Relaxed structures: MgTiIrZn

In MgTiIrZn, every Ti atom was replaced by Hf or Ta. Each began in the structure of MgTiIrZn, and the atoms and the lattice relaxed within its symmetry.

MgTiIrZn (F-43m), relaxed in rVV10 (Quantum ESPRESSO):
{"group": "F-43m", "cell": {"a": 6.297}, "sites": [["Ir", "4c", 0.25, 0.25, 0.25], ["Mg", "4a", 0, 0, 0], ["Ti", "4b", 0, 0, 0.5], ["Zn", "4d", 0.25, 0.25, 0.75]]}

MgTiIrZn (F-43m), relaxed in r2SCAN-L (VASP):
{"group": "F-43m", "cell": {"a": 6.243}, "sites": [["Ir", "4c", 0.25, 0.25, 0.25], ["Mg", "4a", 0, 0, 0], ["Ti", "4b", 0, 0, 0.5], ["Zn", "4d", 0.25, 0.25, 0.75]]}

MgTiIrZn (F-43m), relaxed in MS2 (GPAW):
{"group": "F-43m", "cell": {"a": 6.21}, "sites": [["Ir", "4c", 0.25, 0.25, 0.25], ["Mg", "4a", 0, 0, 0], ["Ti", "4b", 0, 0, 0.5], ["Zn", "4d", 0.25, 0.25, 0.75]]}

MgTiIrZn (F-43m), relaxed in BLYP (SIESTA):
{"group": "F-43m", "cell": {"a": 6.32}, "sites": [["Ir", "4c", 0.25, 0.25, 0.25], ["Mg", "4a", 0, 0, 0], ["Ti", "4b", 0, 0, 0.5], ["Zn", "4d", 0.25, 0.25, 0.75]]}

MgHfIrZn (F-43m), relaxed in PBEsol (our DFT code):
{"group": "F-43m", "cell": {"a": 6.387}, "sites": [["Hf", "4b", 0, 0, 0.5], ["Ir", "4c", 0.25, 0.25, 0.25], ["Mg", "4a", 0, 0, 0], ["Zn", "4d", 0.25, 0.25, 0.75]]}

MgHfIrZn (F-43m), relaxed in rVV10 (Quantum ESPRESSO):
{"group": "F-43m", "cell": {"a": 6.489}, "sites": [["Hf", "4b", 0, 0, 0.5], ["Ir", "4c", 0.25, 0.25, 0.25], ["Mg", "4a", 0, 0, 0], ["Zn", "4d", 0.25, 0.25, 0.75]]}

MgHfIrZn (F-43m), relaxed in r2SCAN-L (VASP):
{"group": "F-43m", "cell": {"a": 6.424}, "sites": [["Hf", "4b", 0, 0, 0.5], ["Ir", "4c", 0.25, 0.25, 0.25], ["Mg", "4a", 0, 0, 0], ["Zn", "4d", 0.25, 0.25, 0.75]]}

MgHfIrZn (F-43m), relaxed in MS2 (GPAW):
{"group": "F-43m", "cell": {"a": 6.384}, "sites": [["Hf", "4b", 0, 0, 0.5], ["Ir", "4c", 0.25, 0.25, 0.25], ["Mg", "4a", 0, 0, 0], ["Zn", "4d", 0.25, 0.25, 0.75]]}

MgHfIrZn (F-43m), relaxed in BLYP (SIESTA):
{"group": "F-43m", "cell": {"a": 6.5}, "sites": [["Hf", "4b", 0, 0, 0.5], ["Ir", "4c", 0.25, 0.25, 0.25], ["Mg", "4a", 0, 0, 0], ["Zn", "4d", 0.25, 0.25, 0.75]]}

MgTaIrZn (F-43m), relaxed in rVV10 (Quantum ESPRESSO):
{"group": "F-43m", "cell": {"a": 6.36}, "sites": [["Ir", "4c", 0.25, 0.25, 0.25], ["Mg", "4a", 0, 0, 0], ["Ta", "4b", 0, 0, 0.5], ["Zn", "4d", 0.25, 0.25, 0.75]]}

MgTaIrZn (F-43m), relaxed in r2SCAN-L (VASP):
{"group": "F-43m", "cell": {"a": 6.305}, "sites": [["Ir", "4c", 0.25, 0.25, 0.25], ["Mg", "4a", 0, 0, 0], ["Ta", "4b", 0, 0, 0.5], ["Zn", "4d", 0.25, 0.25, 0.75]]}

MgTaIrZn (F-43m), relaxed in MS2 (GPAW):
{"group": "F-43m", "cell": {"a": 6.259}, "sites": [["Ir", "4c", 0.25, 0.25, 0.25], ["Mg", "4a", 0, 0, 0], ["Ta", "4b", 0, 0, 0.5], ["Zn", "4d", 0.25, 0.25, 0.75]]}

MgTaIrZn (F-43m), relaxed in BLYP (SIESTA):
{"group": "F-43m", "cell": {"a": 6.376}, "sites": [["Ir", "4c", 0.25, 0.25, 0.25], ["Mg", "4a", 0, 0, 0], ["Ta", "4b", 0, 0, 0.5], ["Zn", "4d", 0.25, 0.25, 0.75]]}

MgHfIrZn (F-43m), held on the lattice of MgTiIrZn, relaxed in r2SCAN (our DFT code):
{"group": "F-43m", "cell": {"a": 6.228}, "sites": [["Hf", "4b", 0, 0, 0.5], ["Ir", "4c", 0.25, 0.25, 0.25], ["Mg", "4a", 0, 0, 0], ["Zn", "4d", 0.25, 0.25, 0.75]]}

MgHfIrZn (F-43m), held on the lattice of MgTiIrZn, relaxed in PBEsol (our DFT code):
{"group": "F-43m", "cell": {"a": 6.2}, "sites": [["Hf", "4b", 0, 0, 0.5], ["Ir", "4c", 0.25, 0.25, 0.25], ["Mg", "4a", 0, 0, 0], ["Zn", "4d", 0.25, 0.25, 0.75]]}

MgHfIrZn (F-43m), held on the lattice of MgTiIrZn, relaxed in rVV10 (Quantum ESPRESSO):
{"group": "F-43m", "cell": {"a": 6.297}, "sites": [["Hf", "4b", 0, 0, 0.5], ["Ir", "4c", 0.25, 0.25, 0.25], ["Mg", "4a", 0, 0, 0], ["Zn", "4d", 0.25, 0.25, 0.75]]}

MgHfIrZn (F-43m), held on the lattice of MgTiIrZn, relaxed in r2SCAN-L (VASP):
{"group": "F-43m", "cell": {"a": 6.244}, "sites": [["Hf", "4b", 0, 0, 0.5], ["Ir", "4c", 0.25, 0.25, 0.25], ["Mg", "4a", 0, 0, 0], ["Zn", "4d", 0.25, 0.25, 0.75]]}

MgHfIrZn (F-43m), held on the lattice of MgTiIrZn, relaxed in MS2 (GPAW):
{"group": "F-43m", "cell": {"a": 6.21}, "sites": [["Hf", "4b", 0, 0, 0.5], ["Ir", "4c", 0.25, 0.25, 0.25], ["Mg", "4a", 0, 0, 0], ["Zn", "4d", 0.25, 0.25, 0.75]]}

MgHfIrZn (F-43m), held on the lattice of MgTiIrZn, relaxed in BLYP (SIESTA):
{"group": "F-43m", "cell": {"a": 6.32}, "sites": [["Hf", "4b", 0, 0, 0.5], ["Ir", "4c", 0.25, 0.25, 0.25], ["Mg", "4a", 0, 0, 0], ["Zn", "4d", 0.25, 0.25, 0.75]]}
